Computed properties of MgZnVO4 (Imma)

MgZnVO4 was built from Mg2VO4 (I41/amd) by replacing 50% of the Mg by Zn in an ordered pattern.

The geometry is from r2SCAN (VASP, 520 eV cutoff) under symmetry constraints. Single-point runs followed with the hybrid HSE06 (VASP). Values from PBEsol (VASP) follow a separate relaxation.

Computing times, on virtual CPUs of a shared Intel Xeon server
Method | k-points | One run
r2SCAN (VASP) | 8×8×8 | not given
r2SCAN (GPAW) | 8×8×8 | 32 min on 8 CPUs
PBEsol (VASP) | 8×8×8 | not given
HSE06 (VASP) | 4×4×4 | not given
PBEsol+DMFT (w2dynamics) | 8×8×8 | not given
One run is the wall time to compute the 14-atom cell from scratch, at fixed geometry with those k-points, plus any analysis of its bands, orbitals and charges, which differs between methods. DMFT's k-points and times are for primitive cells, which can have fewer atoms, and one run covers its bands and all the iterations of its loop.

Bulk MgZnVO4 was computed with parallel spins. At its relaxed geometry under PBEsol, one antiparallel start ends about 40 meV per magnetic atom higher, and no other order was tried.

The crystal is orthorhombic (Imma). Its primitive cell in POSCAR format:
MgZnVO4
1.0
-3.0157 2.9836 4.0513
3.0157 -2.9836 4.0513
3.0157 2.9836 -4.0513
O Zn Mg V
8 2 2 2
Direct
0.6194 0.8794 0.74
0.1306 0.3706 0.76
0.631 0.3837 0.7527
0.119 0.8663 0.7473
0.1394 0.8794 0.26
0.6106 0.3706 0.24
0.631 0.8783 0.2473
0.119 0.3717 0.2527
0.375 0.625 0.75
0.875 0.625 0.25
0.375 0.125 0.75
0.375 0.625 0.25
0.9991 0.9991 0
0.7509 0.2509 0.5

Band gap (eV): r2SCAN gives 0.16, HSE06 gives 2.27, PBEsol gives 0.00
Formation energy (eV/atom): r2SCAN gives −2.444, PBEsol gives −2.225
Spin moment per atom (μB): r2SCAN gives 0.14, HSE06 gives 0.14, PBEsol gives 0.14
Volume per atom (Å³): r2SCAN gives 10.41, PBEsol gives 10.42

The r2SCAN gap is so narrow that the bands may be crossed or inverted. Dynamical mean-field theory (PBEsol+DMFT in w2dynamics; U = 5.8 eV and J = 0.64 eV on V d; a static U of 8 eV on O p) describes the paramagnet at 600 K. Such results depend on U and J, and a gap is typically 0.6 eV off. The paramagnet is an insulator, whose states are 78% V d just below the gap and 81% just above. It has a gap of about 0.5 eV and unscreened d moments of up to 1.0 μB.

At 0 K, the machine-learned potential MACE-MPA-0 finds no imaginary vibration at the zone centre.